Crystal record: Nb2P3 (P-6m2)

Nb2P3 was derived from Mo2P3 (P-6m2) by replacing Mo by Nb.

Structure relaxed by r2SCAN in our DFT code. Relaxed separately: PBEsol (our DFT code).

Computing times, on virtual CPUs of a shared AMD EPYC server
Method | k-points | One run
r2SCAN (our DFT code) | 12×12×4 | 35 s on 1 CPU
PBEsol (our DFT code) | 12×12×4 | 20 s on 1 CPU
mBEEF (VASP) | 12×12×4 | not given
r2SCAN+SOC (our DFT code) | 12×12×4 | 68 s on 1 CPU
HSE06 (our DFT code) | 10×10×3 | 51 s on 2 CPUs
HISS+SOC (our DFT code) | 10×10×3 | 2.2 min on 8 CPUs
PBEsol+DMFT (w2dynamics) | 20×20×6 | not given
One run is the wall time to compute the 5-atom cell from scratch, at fixed geometry with those k-points, plus any analysis of its bands, orbitals and charges, which differs between methods. DMFT's k-points and times are for primitive cells, which can have fewer atoms, and one run covers its bands and all the iterations of its loop.

The formation energy's elemental references include orthorhombic P. The plasma energy is the unscreened one, from the bands' slopes on the Fermi surface, which was sampled on a fine grid of its own, and not on the k-mesh. It is not the plasmon's energy, which is shifted by transitions between bands. Among metals that have been measured, Drude fits to optical data mostly come within 10% of such values for simple and noble metals. They are up to about 40% lower for transition metals and their compounds, and lower still for strongly correlated ones. The mean over directions is a root mean square. The resistivity is only the part that phonons cause in a perfect, ordered crystal, by the Boltzmann equation with harmonic phonons and no thermal expansion. In tests, half of 74 compounds measured 1.1 to 2 times r2SCAN's value, or 1.2 to 2.1 times PBEsol's, in part from their defects. A quarter measured more, carbides often several times as much, and a few about a third less than was computed. With a mean free path under about 3 nm a real metal's resistivity begins to saturate. That is left out, and may be why PBEsol puts titanium's and vanadium's about 25% high. Vanadium's is 60% high in r2SCAN, which makes its coupling too strong. The mean over directions is the inverse of the mean conductivity, and is near a polycrystal's value.

The crystal is hexagonal (P-6m2). Its primitive cell in extended XYZ format, in Å:
5
Lattice="3.3907 0 0 -1.6953 2.9364 0 0 0 8.5455" pbc="T T T"
P 0 1.958 0
P 0 1.958 3.195
P 0 1.958 5.351
Nb 0 0 1.648
Nb 0 0 6.897

Formation energy (eV/atom): r2SCAN gives −0.794, PBEsol gives −0.787
Volume per atom (Å³): r2SCAN gives 17.02, PBEsol gives 16.39
Resistivity from phonons at 300 K (mean over directions), in μΩ cm: r2SCAN gives 113.0, PBEsol gives 49.3
Drude plasma energy (mean over directions), in eV: r2SCAN gives 3.03, PBEsol gives 3.06

It has no band gap in r2SCAN, and the states at the Fermi level are mainly Nb d and P p. It has none in HSE06 or HISS+SOC either. Dynamical mean-field theory (PBEsol+DMFT in w2dynamics; U = 3 eV and J = 0.48 eV on Nb d; a static U of 2 eV on P p) describes the paramagnet at 600 K. Such results depend on U and J, and some true Mott insulators stay metals. The paramagnet is a Fermi liquid. It has a mass enhancement of 1.1 and no large unscreened d moment.

At 0 K, r2SCAN finds no imaginary vibration in a supercell of 250 atoms.